Orthorhombic Hf2NiPdSi2 from first principles

Hf2NiPdSi2 was derived from Hf2PtPdSi2 (Pmn21; itself made from HfPtSi by substitution) by replacing Pt by Ni.

How was it computed?
Structure relaxed by PBE in the program VASP. Relaxed separately: the machine-learned potential MACE-MPA-0.

Computing times, on virtual CPUs of a shared server
Method | k-points | One run
PBE (VASP) | 9×5×5 | 6.4 min on 2 CPUs
r2SCAN (VASP) | 9×5×5 | 8.9 min on 6 CPUs
MACE-MPA-0 | n/a | under 1 s on 1 CPU
One run is the wall time to compute the 12-atom cell from scratch, at fixed geometry with those k-points, plus any analysis of its bands, orbitals and charges, which differs between methods.

The properties listed below are for a state with no moment on Ni.

Where are the atoms?
data_Hf2NiPdSi2
_symmetry_space_group_name_H-M 'Pmn21'
_symmetry_Int_Tables_number 31
_cell_length_a 3.836
_cell_length_b 6.515
_cell_length_c 7.449
_cell_angle_alpha 90
_cell_angle_beta 90
_cell_angle_gamma 90
loop_
_atom_site_label
_atom_site_fract_x
_atom_site_fract_y
_atom_site_fract_z
Si1 0 0.5155 0.3775
Si2 0 0.0129 0.1213
Pd1 0 0.3884 0.061
Hf1 0 0.2698 0.6817
Hf2 0 0.7795 0.8205
Ni1 0 0.8942 0.4379

What does the calculation predict?
Method | Formation energy (eV/atom) | Volume per atom (Å³) | Bulk modulus (GPa)
PBE | −0.904 | 15.52 | n/a
MACE-MPA-0 | −0.904 | 15.58 | 171

It has no band gap in PBE.

What is known of its stability?
At 0 K, MACE-MPA-0 finds no imaginary vibration in a supercell of 48 atoms.